Orthorhombic InBN2 from first principles

This crystal was built from AlBN2 (Aem2; itself made from BN by substitution) by replacing Al by In.

Method
We optimised the atoms and lattice with plane-wave r2SCAN+rVV10 in VASP, keeping the symmetry. We then ran the hybrid PBE0@PBE (GPAW) and LDA (ABINIT) on the result. For comparison we relaxed it with rev-vdW-DF2 (VASP).

Computing times, on virtual CPUs of a shared Intel Xeon server
Method | k-points | One run
r2SCAN+rVV10 (VASP) | 6×10×10 | not given
rev-vdW-DF2 (VASP) | 6×10×10 | not given
LDA (ABINIT) | 6×10×10 | 8.9 min on 4 CPUs
r2SCAN+rVV10 (VASP, second run) | 6×10×10 | not given
PBE0@PBE (GPAW) | 4×6×6 | not given
One run is the wall time to compute the 8-atom cell from scratch, at fixed geometry with those k-points, plus any analysis of its bands, orbitals and charges, which differs between methods.

A machine-learned potential finds that this structure, once disturbed, distorts and gains at least 106 meV per atom.

Properties
Property | Method and value
Band gap (eV) | r2SCAN+rVV10 gives 1.31, PBE0@PBE gives 2.74, rev-vdW-DF2 gives 0.94, LDA gives 1.02
Formation energy (eV/atom) | r2SCAN+rVV10 gives −0.467, rev-vdW-DF2 gives −0.351
Volume per atom (Å³) | r2SCAN+rVV10 gives 11.22, rev-vdW-DF2 gives 11.44
Harmonic-mean electron mass (m_e) | r2SCAN+rVV10 gives 0.468, rev-vdW-DF2 gives 0.484
Harmonic-mean hole mass (m_e) | rev-vdW-DF2 gives 1.14

In r2SCAN+rVV10 the gap is indirect; the valence edge is mainly N p; the conduction edge is mainly N s, N p and In s.

Structure
{"space_group": "Aem2 (No. 39)", "abc_angstrom": [6.378, 5.755, 4.888], "angles": [90, 90, 90], "sites": [["B", "4c", 0.1045, 0.25, 0.2411], ["N", "4c", 0.0608, 0.25, 0.535], ["N", "4c", 0.3288, 0.25, 0.1595], ["In", "4c", 0.6578, 0.25, 0.2311]]}

In has 3 N at 2.03 to 2.13 Å; B has 3 N at 1.46 to 1.49 Å.